Relaxed structures: V6GeSi

One point defect at a time was put into V6GeSi: Si vacancy; Si-on-Ge antisite. The perfect cell has 32 atoms. Its lattice was held, and the atoms relaxed.

V6GeSi (Pm-3), relaxed in PBE (Quantum ESPRESSO):
{"group": "Pm-3", "cell": {"a": 4.732}, "sites": [["Ge", "1b", 0.5, 0.5, 0.5], ["Si", "1a", 0, 0, 0], ["V", "6g", 0, 0.2432, 0.5]]}

A neutral Si vacancy in V6GeSi (Pm-3), 32-atom cell, relaxed in PBE (Quantum ESPRESSO):
{"group": "Im-3", "cell": {"a": 9.464}, "sites": [["Ge", "8c", 0.25, 0.25, 0.25], ["Si", "6b", 0, 0, 0.5], ["V", "24g", 0, 0.1197, 0.2567], ["V", "24g", 0, 0.3755, 0.2482]]}

A neutral Si-on-Ge antisite in V6GeSi (Pm-3), 32-atom cell, spin-polarized, relaxed in PBE (Quantum ESPRESSO):
{"group": "Im-3", "cell": {"a": 9.464}, "sites": [["Ge", "6b", 0, 0, 0.5], ["Si", "2a", 0, 0, 0], ["Si", "8c", 0.25, 0.25, 0.25], ["V", "24g", 0, 0.2468, 0.1275], ["V", "24g", 0, 0.2499, 0.372]]}
